Relaxed structures: Rh3Ag2Sb

Biaxial strain was applied to Rh3Ag2Sb in the (0001) plane. Positive strain is tensile. Indices refer to the conventional cell of the ordered crystal (P-3m1). The atoms and the rest of the lattice relaxed, so that the only stress is the imposed one.

Rh3Ag2Sb (P-3m1), relaxed in r2SCAN+SOC:
{"group": "P-3m1", "cell": {"a": 4.469, "c": 5.479}, "sites": [["Ag", "2d", "1/3", "2/3", 0.8597], ["Rh", "1a", 0, 0, 0], ["Rh", "2d", "1/3", "2/3", 0.3574], ["Sb", "1b", 0, 0, 0.5]]}

Rh3Ag2Sb (P-3m1), -2.4% biaxial strain in the (0001) plane, relaxed in r2SCAN:
{"group": "P-3m1", "cell": {"a": 4.362, "c": 5.594}, "sites": [["Ag", "2d", "1/3", "2/3", 0.8557], ["Rh", "1a", 0, 0, 0], ["Rh", "2d", "1/3", "2/3", 0.3531], ["Sb", "1b", 0, 0, 0.5]]}

Rh3Ag2Sb (P-3m1), -2.4% biaxial strain in the (0001) plane, relaxed in PBEsol:
{"group": "P-3m1", "cell": {"a": 4.33, "c": 5.552}, "sites": [["Ag", "2d", "1/3", "2/3", 0.8544], ["Rh", "1a", 0, 0, 0], ["Rh", "2d", "1/3", "2/3", 0.3512], ["Sb", "1b", 0, 0, 0.5]]}

Rh3Ag2Sb (P-3m1), -2.4% biaxial strain in the (0001) plane, relaxed in r2SCAN+SOC:
{"group": "P-3m1", "cell": {"a": 4.362, "c": 5.594}, "sites": [["Ag", "2d", "1/3", "2/3", 0.8558], ["Rh", "1a", 0, 0, 0], ["Rh", "2d", "1/3", "2/3", 0.3531], ["Sb", "1b", 0, 0, 0.5]]}

Rh3Ag2Sb (P-3m1), -2.4% biaxial strain in the (0001) plane, relaxed in HSE06:
{"group": "P-3m1", "cell": {"a": 4.345, "c": 5.578}, "sites": [["Ag", "2d", "1/3", "2/3", 0.8544], ["Rh", "1a", 0, 0, 0], ["Rh", "2d", "1/3", "2/3", 0.3542], ["Sb", "1b", 0, 0, 0.5]]}

Rh3Ag2Sb (P-3m1), -1.2% biaxial strain in the (0001) plane, relaxed in r2SCAN:
{"group": "P-3m1", "cell": {"a": 4.415, "c": 5.531}, "sites": [["Ag", "2d", "1/3", "2/3", 0.8575], ["Rh", "1a", 0, 0, 0], ["Rh", "2d", "1/3", "2/3", 0.3551], ["Sb", "1b", 0, 0, 0.5]]}

Rh3Ag2Sb (P-3m1), -1.2% biaxial strain in the (0001) plane, relaxed in PBEsol:
{"group": "P-3m1", "cell": {"a": 4.384, "c": 5.491}, "sites": [["Ag", "2d", "1/3", "2/3", 0.856], ["Rh", "1a", 0, 0, 0], ["Rh", "2d", "1/3", "2/3", 0.353], ["Sb", "1b", 0, 0, 0.5]]}

Rh3Ag2Sb (P-3m1), -1.2% biaxial strain in the (0001) plane, relaxed in r2SCAN+SOC:
{"group": "P-3m1", "cell": {"a": 4.415, "c": 5.531}, "sites": [["Ag", "2d", "1/3", "2/3", 0.8576], ["Rh", "1a", 0, 0, 0], ["Rh", "2d", "1/3", "2/3", 0.3551], ["Sb", "1b", 0, 0, 0.5]]}

Rh3Ag2Sb (P-3m1), -1.2% biaxial strain in the (0001) plane, relaxed in HSE06:
{"group": "P-3m1", "cell": {"a": 4.398, "c": 5.521}, "sites": [["Ag", "2d", "1/3", "2/3", 0.8561], ["Rh", "1a", 0, 0, 0], ["Rh", "2d", "1/3", "2/3", 0.3557], ["Sb", "1b", 0, 0, 0.5]]}

Rh3Ag2Sb (P-3m1), +1.2% biaxial strain in the (0001) plane, relaxed in r2SCAN:
{"group": "P-3m1", "cell": {"a": 4.522, "c": 5.434}, "sites": [["Ag", "2d", "1/3", "2/3", 0.862], ["Rh", "1a", 0, 0, 0], ["Rh", "2d", "1/3", "2/3", 0.3601], ["Sb", "1b", 0, 0, 0.5]]}

Rh3Ag2Sb (P-3m1), +1.2% biaxial strain in the (0001) plane, relaxed in PBEsol:
{"group": "P-3m1", "cell": {"a": 4.49, "c": 5.397}, "sites": [["Ag", "2d", "1/3", "2/3", 0.8599], ["Rh", "1a", 0, 0, 0], ["Rh", "2d", "1/3", "2/3", 0.3574], ["Sb", "1b", 0, 0, 0.5]]}

Rh3Ag2Sb (P-3m1), +1.2% biaxial strain in the (0001) plane, relaxed in r2SCAN+SOC:
{"group": "P-3m1", "cell": {"a": 4.523, "c": 5.434}, "sites": [["Ag", "2d", "1/3", "2/3", 0.8621], ["Rh", "1a", 0, 0, 0], ["Rh", "2d", "1/3", "2/3", 0.3601], ["Sb", "1b", 0, 0, 0.5]]}

Rh3Ag2Sb (P-3m1), +1.2% biaxial strain in the (0001) plane, relaxed in HSE06:
{"group": "P-3m1", "cell": {"a": 4.505, "c": 5.427}, "sites": [["Ag", "2d", "1/3", "2/3", 0.8605], ["Rh", "1a", 0, 0, 0], ["Rh", "2d", "1/3", "2/3", 0.3604], ["Sb", "1b", 0, 0, 0.5]]}

Rh3Ag2Sb (P-3m1), +2.4% biaxial strain in the (0001) plane, relaxed in r2SCAN:
{"group": "P-3m1", "cell": {"a": 4.576, "c": 5.397}, "sites": [["Ag", "2d", "1/3", "2/3", 0.8648], ["Rh", "1a", 0, 0, 0], ["Rh", "2d", "1/3", "2/3", 0.3632], ["Sb", "1b", 0, 0, 0.5]]}

Rh3Ag2Sb (P-3m1), +2.4% biaxial strain in the (0001) plane, relaxed in PBEsol:
{"group": "P-3m1", "cell": {"a": 4.543, "c": 5.361}, "sites": [["Ag", "2d", "1/3", "2/3", 0.8622], ["Rh", "1a", 0, 0, 0], ["Rh", "2d", "1/3", "2/3", 0.36], ["Sb", "1b", 0, 0, 0.5]]}

Rh3Ag2Sb (P-3m1), +2.4% biaxial strain in the (0001) plane, relaxed in r2SCAN+SOC:
{"group": "P-3m1", "cell": {"a": 4.576, "c": 5.397}, "sites": [["Ag", "2d", "1/3", "2/3", 0.865], ["Rh", "1a", 0, 0, 0], ["Rh", "2d", "1/3", "2/3", 0.3633], ["Sb", "1b", 0, 0, 0.5]]}

Rh3Ag2Sb (P-3m1), +2.4% biaxial strain in the (0001) plane, relaxed in HSE06:
{"group": "P-3m1", "cell": {"a": 4.559, "c": 5.387}, "sites": [["Ag", "2d", "1/3", "2/3", 0.8636], ["Rh", "1a", 0, 0, 0], ["Rh", "2d", "1/3", "2/3", 0.3638], ["Sb", "1b", 0, 0, 0.5]]}

Rh3Ag2Sb (P-3m1), +2.4% biaxial strain in the (0001) plane, other dimensions held, relaxed in r2SCAN:
{"group": "P-3m1", "cell": {"a": 4.576, "c": 5.478}, "sites": [["Ag", "2d", "1/3", "2/3", 0.8646], ["Rh", "1a", 0, 0, 0], ["Rh", "2d", "1/3", "2/3", 0.363], ["Sb", "1b", 0, 0, 0.5]]}

Rh3Ag2Sb (P-3m1), +2.4% biaxial strain in the (0001) plane, other dimensions held, relaxed in PBEsol:
{"group": "P-3m1", "cell": {"a": 4.543, "c": 5.44}, "sites": [["Ag", "2d", "1/3", "2/3", 0.862], ["Rh", "1a", 0, 0, 0], ["Rh", "2d", "1/3", "2/3", 0.3598], ["Sb", "1b", 0, 0, 0.5]]}

Rh3Ag2Sb (P-3m1), +2.4% biaxial strain in the (0001) plane, other dimensions held, relaxed in r2SCAN+SOC:
{"group": "P-3m1", "cell": {"a": 4.576, "c": 5.479}, "sites": [["Ag", "2d", "1/3", "2/3", 0.8648], ["Rh", "1a", 0, 0, 0], ["Rh", "2d", "1/3", "2/3", 0.363], ["Sb", "1b", 0, 0, 0.5]]}

Rh3Ag2Sb (P-3m1), +2.4% biaxial strain in the (0001) plane, other dimensions held, relaxed in HSE06:
{"group": "P-3m1", "cell": {"a": 4.559, "c": 5.471}, "sites": [["Ag", "2d", "1/3", "2/3", 0.8628], ["Rh", "1a", 0, 0, 0], ["Rh", "2d", "1/3", "2/3", 0.3632], ["Sb", "1b", 0, 0, 0.5]]}
